Relaxed structures: MgZn3S4

A uniaxial stress strained MgZn3S4 along [0001]. Positive strain is tensile. The atoms and the rest of the lattice relaxed, so that the only stress is the imposed one.

MgZn3S4 (P3m1), -1.2% uniaxial strain along [0001], relaxed in PBEsol (VASP):
{"group": "P3m1", "cell": {"a": 3.845, "c": 12.45}, "sites": [["Mg", "1a", 0, 0, 0.7497], ["S", "1a", 0, 0, 0.4357], ["S", "1a", 0, 0, 0.9455], ["S", "1c", "2/3", "1/3", 0.1909], ["S", "1c", "2/3", "1/3", 0.6798], ["Zn", "1a", 0, 0, 0.2494], ["Zn", "1c", "2/3", "1/3", 0.0048], ["Zn", "1c", "2/3", "1/3", 0.4942]]}

MgZn3S4 (P3m1), -2.4% uniaxial strain along [0001], relaxed in PBEsol (VASP):
{"group": "P3m1", "cell": {"a": 3.859, "c": 12.299}, "sites": [["Mg", "1a", 0, 0, 0.7489], ["S", "1a", 0, 0, 0.4365], ["S", "1a", 0, 0, 0.9461], ["S", "1c", "2/3", "1/3", 0.1916], ["S", "1c", "2/3", "1/3", 0.6809], ["Zn", "1a", 0, 0, 0.2485], ["Zn", "1c", "2/3", "1/3", 0.0038], ["Zn", "1c", "2/3", "1/3", 0.4937]]}

MgZn3S4 (P3m1), -3.6% uniaxial strain along [0001], relaxed in PBEsol (VASP):
{"group": "P3m1", "cell": {"a": 3.873, "c": 12.147}, "sites": [["Mg", "1a", 0, 0, 0.748], ["S", "1a", 0, 0, 0.4375], ["S", "1a", 0, 0, 0.9467], ["S", "1c", "2/3", "1/3", 0.1924], ["S", "1c", "2/3", "1/3", 0.6821], ["Zn", "1a", 0, 0, 0.2477], ["Zn", "1c", "2/3", "1/3", 0.0026], ["Zn", "1c", "2/3", "1/3", 0.493]]}

MgZn3S4 (P3m1), -3.6% uniaxial strain along [0001], other dimensions held, relaxed in PBEsol (VASP):
{"group": "P3m1", "cell": {"a": 3.833, "c": 12.147}, "sites": [["Mg", "1a", 0, 0, 0.7488], ["S", "1a", 0, 0, 0.437], ["S", "1a", 0, 0, 0.9464], ["S", "1c", "2/3", "1/3", 0.1919], ["S", "1c", "2/3", "1/3", 0.6814], ["Zn", "1a", 0, 0, 0.2481], ["Zn", "1c", "2/3", "1/3", 0.0031], ["Zn", "1c", "2/3", "1/3", 0.4933]]}
